Relaxed structures: MgPd7Te2

One point defect at a time was put into MgPd7Te2: Pd vacancy (8-fold site); Te vacancy; Pd interstitial. The perfect cell has 30 atoms. Its lattice was held, and the atoms relaxed.

MgPd7Te2 (I4/mmm), relaxed in r2SCAN:
{"group": "I4/mmm", "cell": {"a": 4.001, "c": 22.334}, "sites": [["Mg", "2a", 0, 0, 0], ["Pd", "2b", 0, 0, 0.5], ["Pd", "4d", 0, 0.5, 0.25], ["Pd", "8g", 0, 0.5, 0.0866], ["Te", "4e", 0, 0, 0.3344]]}

MgPd7Te2 (I4/mmm), relaxed in PBEsol:
{"group": "I4/mmm", "cell": {"a": 3.956, "c": 22.271}, "sites": [["Mg", "2a", 0, 0, 0], ["Pd", "2b", 0, 0, 0.5], ["Pd", "4d", 0, 0.5, 0.25], ["Pd", "8g", 0, 0.5, 0.087], ["Te", "4e", 0, 0, 0.3342]]}

MgPd7Te2 (I4/mmm), relaxed in r2SCAN+rVV10:
{"group": "I4/mmm", "cell": {"a": 3.979, "c": 22.268}, "sites": [["Mg", "2a", 0, 0, 0], ["Pd", "2b", 0, 0, 0.5], ["Pd", "4d", 0, 0.5, 0.25], ["Pd", "8g", 0, 0.5, 0.0866], ["Te", "4e", 0, 0, 0.3343]]}

A neutral Pd vacancy (8-fold site) in MgPd7Te2 (I4/mmm), 30-atom cell, relaxed in r2SCAN:
{"group": "F222", "cell": {"a": 5.658, "b": 16.974, "c": 22.334}, "sites": [["Mg", "4c", 0.25, 0.25, 0.25], ["Mg", "8i", 0.25, 0.0838, 0.75], ["Pd", "4a", 0, 0, 0], ["Pd", "4d", 0.25, 0.25, 0.75], ["Pd", "8f", 0, 0.1651, 0], ["Pd", "8f", 0, 0.1685, 0.5], ["Pd", "8g", 0, 0, 0.1631], ["Pd", "8g", 0, 0, 0.3368], ["Pd", "8i", 0.25, 0.0835, 0.25], ["Pd", "16k", 0.0002, 0.1669, 0.6631], ["Pd", "16k", 0.0036, 0.1659, 0.1613], ["Te", "8h", 0.25, 0.25, 0.5839], ["Te", "16k", 0.2436, 0.0807, 0.4176]]}

A neutral Pd vacancy (8-fold site) in MgPd7Te2 (I4/mmm), 30-atom cell, relaxed in PBEsol:
{"group": "F222", "cell": {"a": 5.594, "b": 16.782, "c": 22.271}, "sites": [["Mg", "4c", 0.25, 0.25, 0.25], ["Mg", "8i", 0.25, 0.0837, 0.75], ["Pd", "4a", 0, 0, 0], ["Pd", "4d", 0.25, 0.25, 0.75], ["Pd", "8f", 0, 0.1654, 0], ["Pd", "8f", 0, 0.168, 0.5], ["Pd", "8g", 0, 0, 0.1626], ["Pd", "8g", 0, 0, 0.3374], ["Pd", "8i", 0.25, 0.0834, 0.25], ["Pd", "16k", 0.0004, 0.1667, 0.6627], ["Pd", "16k", 0.0037, 0.166, 0.1611], ["Te", "8h", 0.25, 0.25, 0.5838], ["Te", "16k", 0.244, 0.081, 0.4177]]}

A neutral Te vacancy in MgPd7Te2 (I4/mmm), 30-atom cell, relaxed in r2SCAN:
{"group": "Fmm2", "cell": {"a": 5.658, "b": 16.974, "c": 22.334}, "sites": [["Mg", "4a", 0, 0, 0.3327], ["Mg", "8c", 0, 0.1675, 0.8304], ["Pd", "4a", 0, 0, 0.8354], ["Pd", "8b", 0.25, 0.25, 0.0925], ["Pd", "8b", 0.25, 0.25, 0.2402], ["Pd", "8b", 0.25, 0.25, 0.4195], ["Pd", "8c", 0, 0.1675, 0.3316], ["Pd", "16e", 0.2404, 0.0799, 0.7459], ["Pd", "16e", 0.2473, 0.0828, 0.5808], ["Pd", "16e", 0.2493, 0.0848, 0.4219], ["Te", "4a", 0, 0, 0.0001], ["Te", "8c", 0, 0.1537, 0.1683], ["Te", "8c", 0, 0.1699, 0.5024]]}

A neutral Te vacancy in MgPd7Te2 (I4/mmm), 30-atom cell, relaxed in PBEsol:
{"group": "Fmm2", "cell": {"a": 5.594, "b": 16.782, "c": 22.271}, "sites": [["Mg", "4a", 0, 0, 0.3325], ["Mg", "8c", 0, 0.1672, 0.8304], ["Pd", "4a", 0, 0, 0.8349], ["Pd", "8b", 0.25, 0.25, 0.0919], ["Pd", "8b", 0.25, 0.25, 0.24], ["Pd", "8b", 0.25, 0.25, 0.4199], ["Pd", "8c", 0, 0.1672, 0.3314], ["Pd", "16e", 0.2404, 0.0799, 0.7448], ["Pd", "16e", 0.246, 0.0823, 0.5819], ["Pd", "16e", 0.2494, 0.0846, 0.4223], ["Te", "4a", 0, 0, 0.0009], ["Te", "8c", 0, 0.1544, 0.1679], ["Te", "8c", 0, 0.1698, 0.5027]]}

A neutral Pd interstitial in MgPd7Te2 (I4/mmm), 30-atom cell, relaxed in r2SCAN:
{"group": "Fmm2", "cell": {"a": 5.658, "b": 16.974, "c": 22.334}, "sites": [["Mg", "4a", 0, 0, 0.0018], ["Mg", "8c", 0, 0.1669, 0.501], ["Pd", "4a", 0, 0, 0.503], ["Pd", "4a", 0, 0, 0.826], ["Pd", "8b", 0.25, 0.25, 0.0859], ["Pd", "8b", 0.25, 0.25, 0.2548], ["Pd", "8b", 0.25, 0.25, 0.4143], ["Pd", "8c", 0, 0.1673, 0.0011], ["Pd", "16e", 0.2473, 0.0839, 0.4171], ["Pd", "16e", 0.2473, 0.0845, 0.0877], ["Pd", "16e", 0.2492, 0.0846, 0.2412], ["Te", "4a", 0, 0, 0.3349], ["Te", "4a", 0, 0, 0.6624], ["Te", "8c", 0, 0.1654, 0.8362], ["Te", "8c", 0, 0.1715, 0.1664]]}

A neutral Pd interstitial in MgPd7Te2 (I4/mmm), 30-atom cell, relaxed in PBEsol:
{"group": "Fmm2", "cell": {"a": 5.594, "b": 16.782, "c": 22.271}, "sites": [["Mg", "4a", 0, 0, 0.0018], ["Mg", "8c", 0, 0.1667, 0.5009], ["Pd", "4a", 0, 0, 0.5029], ["Pd", "4a", 0, 0, 0.826], ["Pd", "8b", 0.25, 0.25, 0.0861], ["Pd", "8b", 0.25, 0.25, 0.2544], ["Pd", "8b", 0.25, 0.25, 0.414], ["Pd", "8c", 0, 0.167, 0.0011], ["Pd", "16e", 0.2474, 0.0838, 0.4165], ["Pd", "16e", 0.2475, 0.0844, 0.0882], ["Pd", "16e", 0.2488, 0.0847, 0.2417], ["Te", "4a", 0, 0, 0.3344], ["Te", "4a", 0, 0, 0.6629], ["Te", "8c", 0, 0.1657, 0.836], ["Te", "8c", 0, 0.1718, 0.1665]]}

A neutral Pd interstitial in MgPd7Te2 (I4/mmm), 30-atom cell, relaxed in r2SCAN+rVV10:
{"group": "Fmm2", "cell": {"a": 5.627, "b": 16.881, "c": 22.268}, "sites": [["Mg", "4a", 0, 0, 0.9982], ["Mg", "8c", 0, 0.1668, 0.499], ["Pd", "4a", 0, 0, 0.1739], ["Pd", "4a", 0, 0, 0.497], ["Pd", "8b", 0.25, 0.25, 0.0857], ["Pd", "8b", 0.25, 0.25, 0.2453], ["Pd", "8b", 0.25, 0.25, 0.4142], ["Pd", "8c", 0, 0.1671, 0.999], ["Pd", "16e", 0.2471, 0.0839, 0.583], ["Pd", "16e", 0.2473, 0.0844, 0.9122], ["Pd", "16e", 0.2489, 0.0847, 0.7586], ["Te", "4a", 0, 0, 0.3374], ["Te", "4a", 0, 0, 0.6654], ["Te", "8c", 0, 0.1655, 0.1639], ["Te", "8c", 0, 0.1717, 0.8336]]}
